Relaxed structures: Pd3Zn2Al2

Films of Pd3Zn2Al2 with (0001) faces were cut to different thicknesses. Each has the bulk's composition, and bare surfaces. Indices refer to the conventional cell of the ordered crystal (R-3m). The in-plane lattice was held at the bulk's, and all atoms relaxed.

Pd3Zn2Al2 (R-3m), relaxed in PBEsol (GPAW):
{"group": "R-3m", "cell": {"a": 4.225, "c": 20.375}, "sites": [["Al", "6c", 0, 0, 0.386], ["Pd", "3a", 0, 0, 0], ["Pd", "6c", 0, 0, 0.2573], ["Zn", "6c", 0, 0, 0.1323]]}

The (0001) surface of Pd3Zn2Al2 (R-3m), 6.8 Å film, relaxed in r2SCAN (VASP):
7
Lattice="4.2341 0 0 -2.1171 3.6669 0 0 0 18.3976" pbc="T T F"
Zn 0 2.445 6.654
Pd 0 0 7.646
Al 2.117 1.222 8.081
Pd 0 2.445 9.199
Al 0 0 10.317
Pd 2.117 1.222 10.752
Zn 0 2.445 11.743

The (0001) surface of Pd3Zn2Al2 (R-3m), 6.8 Å film, relaxed in PBEsol (GPAW):
7
Lattice="4.2251 0 0 -2.1126 3.6591 0 0 0 18.3976" pbc="T T F"
Zn 0 2.439 6.66
Pd 0 0 7.649
Al 2.113 1.22 8.086
Pd 0 2.439 9.199
Al 0 0 10.311
Pd 2.113 1.22 10.749
Zn 0 2.439 11.738

The (0001) surface of Pd3Zn2Al2 (R-3m), 13.6 Å film, relaxed in r2SCAN (VASP):
14
Lattice="4.2341 0 0 -2.1171 3.6669 0 0 0 25.1962" pbc="T T F"
Zn 0 2.445 6.643
Pd 0 0 7.599
Al 2.117 1.222 8.034
Pd 0 2.445 9.235
Al 0 0 10.217
Pd 2.117 1.222 10.712
Zn 0 2.445 11.922
Zn 2.117 1.222 13.274
Pd 0 2.445 14.484
Al 0 0 14.979
Pd 2.117 1.222 15.962
Al 0 2.445 17.162
Pd 0 0 17.597
Zn 2.117 1.222 18.553

The (0001) surface of Pd3Zn2Al2 (R-3m), 13.6 Å film, relaxed in PBEsol (GPAW):
14
Lattice="4.2251 0 0 -2.1126 3.6591 0 0 0 25.1962" pbc="T T F"
Zn 0 2.439 6.68
Pd 0 0 7.635
Al 2.113 1.22 8.062
Pd 0 2.439 9.261
Al 0 0 10.263
Pd 2.113 1.22 10.723
Zn 0 2.439 11.931
Zn 2.113 1.22 13.266
Pd 0 2.439 14.473
Al 0 0 14.933
Pd 2.113 1.22 15.935
Al 0 2.439 17.134
Pd 0 0 17.561
Zn 2.113 1.22 18.516

The (0001) surface of Pd3Zn2Al2 (R-3m), 20.4 Å film, relaxed in r2SCAN (VASP):
21
Lattice="4.2341 0 0 -2.1171 3.6669 0 0 0 31.9948" pbc="T T F"
Zn 0 2.445 6.595
Pd 0 0 7.552
Al 2.117 1.222 8.008
Pd 0 2.445 9.194
Al 0 0 10.168
Pd 2.117 1.222 10.679
Zn 0 2.445 11.88
Zn 2.117 1.222 13.253
Pd 0 2.445 14.438
Al 0 0 14.928
Pd 2.117 1.222 15.997
Al 0 2.445 17.067
Pd 0 0 17.557
Zn 2.117 1.222 18.741
Zn 0 0 20.115
Pd 2.117 1.222 21.316
Al 0 2.445 21.827
Pd 0 0 22.801
Al 2.117 1.222 23.987
Pd 0 2.445 24.443
Zn 0 0 25.4

The (0001) surface of Pd3Zn2Al2 (R-3m), 20.4 Å film, relaxed in PBEsol (GPAW):
21
Lattice="4.2251 0 0 -2.1126 3.6591 0 0 0 31.9948" pbc="T T F"
Zn 0 2.439 6.658
Pd 0 0 7.617
Al 2.113 1.22 8.068
Pd 0 2.439 9.249
Al 0 0 10.243
Pd 2.113 1.22 10.723
Zn 0 2.439 11.92
Zn 2.113 1.22 13.277
Pd 0 2.439 14.459
Al 0 0 14.907
Pd 2.113 1.22 15.997
Al 0 2.439 17.088
Pd 0 0 17.535
Zn 2.113 1.22 18.717
Zn 0 0 20.075
Pd 2.113 1.22 21.272
Al 0 2.439 21.752
Pd 0 0 22.746
Al 2.113 1.22 23.927
Pd 0 2.439 24.378
Zn 0 0 25.337
